Crystal record: Ge2Sn3S4Se6 (P3m1)

This crystal was derived from Hf2Sn3S4Se6 (P3m1; itself made from SnSe2 by substitution) by replacing Hf by Ge.

How was it computed?
We optimised the atoms and lattice with plane-wave r2SCAN+D3(BJ) in our DFT code, keeping the symmetry. We then ran G0W0@r2SCAN (VASP) on the result. For comparison we relaxed it with rVV10 (our DFT code).

Computing times, on virtual CPUs of a shared AMD EPYC server
Method | k-points | One run
r2SCAN+D3(BJ) (our DFT code) | 8×8×1 | 70 s on 1 CPU
rVV10 (our DFT code) | 8×8×1 | 42 s on 1 CPU
PBEsol0 (our DFT code) | 4×4×1 | 72 s on 2 CPUs
HSE06+D3(BJ) (our DFT code) | 4×4×1 | 62 s on 2 CPUs
G0W0@r2SCAN (VASP) | 4×4×1 | not given
evGW0@r2SCAN (VASP) | 4×4×1 | not given
One run is the wall time to compute the 15-atom cell from scratch, at fixed geometry with those k-points, plus any analysis of its bands, orbitals and charges, which differs between methods. Semilocal runs correct the energies, forces and stresses of HSE06+D3(BJ) (our DFT code) for a coarse k-mesh, and a single run's time leaves them out.

The G0W0@r2SCAN gap is rough, as its basis and k-mesh aren't fully converged. The formation energy's elemental references include the S8 molecule.

Where are the atoms?
The crystal is trigonal (P3m1). Its primitive cell in extended XYZ format, in Å:
15
Lattice="3.6691 0 0 -1.8346 3.1776 0 0 0 30.3124" pbc="T T T"
S 1.835 1.059 10.771
S 0 2.118 13.392
S 1.835 1.059 22.537
S 0 2.118 19.53
Se 1.835 1.059 4.889
Se 0 2.118 1.742
Se 0 2.118 7.828
Se 1.835 1.059 16.446
Se 1.835 1.059 28.807
Se 0 2.118 25.621
Sn 0 0 0.118
Sn 0 0 18.064
Sn 0 0 24.001
Ge 0 0 6.36
Ge 0 0 12.082

What is known of its stability?
At 0 K, r2SCAN+D3(BJ) finds no imaginary vibration at the zone centre.

What does the calculation predict?
Property | r2SCAN+D3(BJ) | G0W0@r2SCAN | rVV10
Band gap (eV) | 0.24 | 0.75 | 0.00
Formation energy (eV/atom) | −0.360 | n/a | −0.258
Volume per atom (Å³) | 23.56 | n/a | 24.22
Bulk modulus (GPa) | n/a | n/a | 36

The self-consistent evGW0@r2SCAN in the program VASP gives a band gap of 0.77 eV. The hybrid PBEsol0 in our DFT code disagrees on the band gap, giving 1.18 eV. BEEF-vdW in the program VASP disagrees on the volume per atom, giving 26.44 Å³.